Computed properties of Y3InS (Pm-3m)

This crystal was modelled from Sc3InS (Pm-3m) by replacing Sc by Y.

Method
Structure relaxed by r2SCAN in our DFT code. Relaxed separately: PBEsol (our DFT code).

Computing times, on virtual CPUs of a shared AMD EPYC server
Method | k-points | One run
r2SCAN (our DFT code) | 8×8×8 | 26 s on 1 CPU
PBEsol (our DFT code) | 8×8×8 | 20 s on 1 CPU
LAK (VASP) | 8×8×8 | not given
MS-PBEl (VASP) | 8×8×8 | not given
HSE06 (our DFT code) | 7×7×7 | 33 s on 4 CPUs
One run is the wall time to compute the 5-atom cell from scratch, at fixed geometry with those k-points, plus any analysis of its bands, orbitals and charges, which differs between methods.

A machine-learned potential finds that this structure, once disturbed, distorts and gains at least 115 meV per atom. The formation energy's elemental references include the S8 molecule. The plasma energy is the unscreened one, from the bands' slopes on the Fermi surface, which was sampled on a fine grid of its own, and not on the k-mesh. It is not the plasmon's energy, which is shifted by transitions between bands. Among metals that have been measured, Drude fits to optical data mostly come within 10% of such values for simple and noble metals. They are up to about 40% lower for transition metals and their compounds, and lower still for strongly correlated ones. The product ρλ of resistivity and mean free path follows from the Fermi surface alone, which was sampled on a fine grid of its own, and not on the k-mesh. It assumes one mean free path λ for all electrons, and gives neither ρ nor λ by itself. The smaller it is, the less resistivity a thin film's or wire's surfaces add. As a guide to real films it is rough: among metals that have been measured, fits to resistivity against thickness match it for some, and are larger for most, at times tenfold.

Structure
The crystal is cubic (Pm-3m). Its primitive cell in POSCAR format:
Y3InS
1.0
5.1547 0 0
0 5.1547 0
0 0 5.1547
S Y In
1 3 1
Direct
0.5 0.5 0.5
0 0.5 0.5
0.5 0 0.5
0.5 0.5 0
0 0 0

Stability
At 0 K, PBEsol finds no imaginary vibration at the zone centre, though the machine-learned potential PET-MAD-S 1.6 finds it unstable, with imaginary vibration in a supercell of 40 atoms (down to 71i cm⁻¹).

Properties
Property | r2SCAN | PBEsol
Formation energy (eV/atom) | −1.092 | −1.003
Volume per atom (Å³) | 27.39 | 26.50
Drude plasma energy (mean over directions), in eV | 3.14 | 3.17
Resistivity times mean free path, ρλ (mean over directions), in 10⁻¹⁶ Ω m² | 24.4 | 23.6

It has no band gap in r2SCAN, and the states at the Fermi level are mainly Y d. It has none in HSE06 either.